Relaxed structures: Mo2SSe3

In a sheet of Mo2SSe3, every Mo atom was replaced by Zr or W. Each began in the structure of Mo2SSe3, and the atoms and the in-plane lattice relaxed within its symmetry.

A sheet of Mo2SSe3, relaxed in PBE (GPAW):
6
Lattice="5.6842 0 0 0 3.2842 0 0 0 16.396" pbc="T T F"
Se 2.315 2.463 6.501
S 5.161 0.821 6.673
Mo 3.283 0.821 8.184
Mo 0.404 2.463 8.188
Se 5.161 0.821 9.892
Se 2.316 2.463 9.855

A sheet of Zr2SSe3, relaxed in PBE (GPAW):
6
Lattice="6.3476 0 0 0 3.6677 0 0 0 16.4972" pbc="T T F"
Se 2.64 2.751 6.578
S 5.729 0.917 6.689
Zr 0.452 2.751 8.096
Zr 3.661 0.917 8.359
Se 5.803 0.917 9.935
Se 2.53 2.751 9.957

A sheet of Zr2SSe3, held on the lattice of Mo2SSe3, relaxed in PBE (GPAW):
6
Lattice="5.6843 0 0 0 3.2842 0 0 0 16.396" pbc="T T F"
Se 2.355 2.463 6.35
S 5.128 0.821 6.523
Zr 0.457 2.463 8.062
Zr 3.317 0.821 8.274
Se 5.152 0.821 10.049
Se 2.231 2.463 10.035
